Relaxed structures: K2CaMgAs2

In K2CaMgAs2, every K atom was replaced by Na or Cs. Each began in the structure of K2CaMgAs2, and the atoms and the lattice relaxed within its symmetry.

K2CaMgAs2 (P-4m2), relaxed in BLYP (VASP):
{"group": "P-4m2", "cell": {"a": 4.889, "c": 7.957}, "sites": [["As", "2g", 0, 0.5, 0.8048], ["Ca", "1a", 0, 0, 0], ["K", "2g", 0, 0.5, 0.3664], ["Mg", "1b", 0.5, 0.5, 0]]}

K2CaMgAs2 (P-4m2), relaxed in vdW-DF3-opt1 (Quantum ESPRESSO):
{"group": "P-4m2", "cell": {"a": 4.741, "c": 7.667}, "sites": [["As", "2g", 0, 0.5, 0.8002], ["Ca", "1a", 0, 0, 0], ["K", "2g", 0, 0.5, 0.3654], ["Mg", "1b", 0.5, 0.5, 0]]}

K2CaMgAs2 (P-4m2), relaxed in HSE06 (VASP):
{"group": "P-4m2", "cell": {"a": 4.806, "c": 7.79}, "sites": [["As", "2g", 0, 0.5, 0.8036], ["Ca", "1a", 0, 0, 0], ["K", "2g", 0, 0.5, 0.3651], ["Mg", "1b", 0.5, 0.5, 0]]}

K2CaMgAs2 (P-4m2), relaxed in HISS (our DFT code):
{"group": "P-4m2", "cell": {"a": 4.807, "c": 7.775}, "sites": [["As", "2g", 0, 0.5, 0.8046], ["Ca", "1a", 0, 0, 0], ["K", "2g", 0, 0.5, 0.3664], ["Mg", "1b", 0.5, 0.5, 0]]}

Na2CaMgAs2 (P-4m2), unstable to distortion according to a learned potential, relaxed in r2SCAN (our DFT code):
{"group": "P-4m2", "cell": {"a": 4.667, "c": 7.2}, "sites": [["As", "2g", 0, 0.5, 0.7822], ["Ca", "1a", 0, 0, 0], ["Mg", "1b", 0.5, 0.5, 0], ["Na", "2g", 0, 0.5, 0.3779]]}

Na2CaMgAs2 (P-4m2), unstable to distortion according to a learned potential, relaxed in BLYP (VASP):
{"group": "P-4m2", "cell": {"a": 4.751, "c": 7.328}, "sites": [["As", "2g", 0, 0.5, 0.7832], ["Ca", "1a", 0, 0, 0], ["Mg", "1b", 0.5, 0.5, 0], ["Na", "2g", 0, 0.5, 0.3823]]}

Na2CaMgAs2 (P-4m2), unstable to distortion according to a learned potential, relaxed in HSE06 (VASP):
{"group": "P-4m2", "cell": {"a": 4.666, "c": 7.217}, "sites": [["As", "2g", 0, 0.5, 0.7818], ["Ca", "1a", 0, 0, 0], ["Mg", "1b", 0.5, 0.5, 0], ["Na", "2g", 0, 0.5, 0.3781]]}

Na2CaMgAs2 (P-4m2), unstable to distortion according to a learned potential, relaxed in HISS (our DFT code):
{"group": "P-4m2", "cell": {"a": 4.676, "c": 7.216}, "sites": [["As", "2g", 0, 0.5, 0.7838], ["Ca", "1a", 0, 0, 0], ["Mg", "1b", 0.5, 0.5, 0], ["Na", "2g", 0, 0.5, 0.3802]]}

Cs2CaMgAs2 (P-4m2), relaxed in BLYP (VASP):
{"group": "P-4m2", "cell": {"a": 4.993, "c": 9.017}, "sites": [["As", "2g", 0, 0.5, 0.831], ["Ca", "1a", 0, 0, 0], ["Cs", "2g", 0, 0.5, 0.3518], ["Mg", "1b", 0.5, 0.5, 0]]}

Cs2CaMgAs2 (P-4m2), relaxed in vdW-DF3-opt1 (Quantum ESPRESSO):
{"group": "P-4m2", "cell": {"a": 4.832, "c": 8.289}, "sites": [["As", "2g", 0, 0.5, 0.8195], ["Ca", "1a", 0, 0, 0], ["Cs", "2g", 0, 0.5, 0.366], ["Mg", "1b", 0.5, 0.5, 0]]}

Cs2CaMgAs2 (P-4m2), relaxed in r2SCAN+rVV10 (VASP):
{"group": "P-4m2", "cell": {"a": 4.879, "c": 8.386}, "sites": [["As", "2g", 0, 0.5, 0.8221], ["Ca", "1a", 0, 0, 0], ["Cs", "2g", 0, 0.5, 0.3667], ["Mg", "1b", 0.5, 0.5, 0]]}

Cs2CaMgAs2 (P-4m2), relaxed in HISS (our DFT code):
{"group": "P-4m2", "cell": {"a": 4.901, "c": 8.452}, "sites": [["As", "2g", 0, 0.5, 0.824], ["Ca", "1a", 0, 0, 0], ["Cs", "2g", 0, 0.5, 0.3622], ["Mg", "1b", 0.5, 0.5, 0]]}
